Relaxed structures: Ti3Ru2Ir

The Ru and Ir atoms of Ti3Ru2Ir were arranged in different patterns on the sites that they share. All patterns used one cell of 12 atoms with 6 of these sites, and the atoms and the lattice relaxed.

Ti3Ru2Ir (P4/mmm), relaxed in PBEsol (VASP):
{"group": "P4/mmm", "cell": {"a": 3.066, "c": 9.1}, "sites": [["Ir", "1d", 0.5, 0.5, 0.5], ["Ru", "2h", 0.5, 0.5, 0.1667], ["Ti", "1a", 0, 0, 0], ["Ti", "2g", 0, 0, 0.3295]]}

Ti3Ru2Ir (I4/mmm), I4/mmm order with 67% unlike pairs, relaxed in PBEsol (VASP):
{"group": "I4/mmm", "cell": {"a": 4.318, "c": 18.326}, "sites": [["Ir", "4e", 0, 0, 0.3336], ["Ru", "2a", 0, 0, 0], ["Ru", "2b", 0, 0, 0.5], ["Ru", "4e", 0, 0, 0.1668], ["Ti", "4d", 0, 0.5, 0.25], ["Ti", "8g", 0, 0.5, 0.0818]]}

Ti3Ru2Ir (I4/mmm), I4/mmm order with 56% unlike pairs, relaxed in r2SCAN (VASP):
{"group": "I4/mmm", "cell": {"a": 4.348, "c": 18.501}, "sites": [["Ir", "4e", 0, 0, 0.0837], ["Ru", "4e", 0, 0, 0.2501], ["Ru", "4e", 0, 0, 0.4168], ["Ti", "4c", 0, 0.5, 0], ["Ti", "8g", 0, 0.5, 0.1682]]}

Ti3Ru2Ir (I4/mmm), I4/mmm order with 56% unlike pairs, relaxed in PBEsol (VASP):
{"group": "I4/mmm", "cell": {"a": 4.314, "c": 18.362}, "sites": [["Ir", "4e", 0, 0, 0.0838], ["Ru", "4e", 0, 0, 0.25], ["Ru", "4e", 0, 0, 0.4166], ["Ti", "4c", 0, 0.5, 0], ["Ti", "8g", 0, 0.5, 0.1682]]}
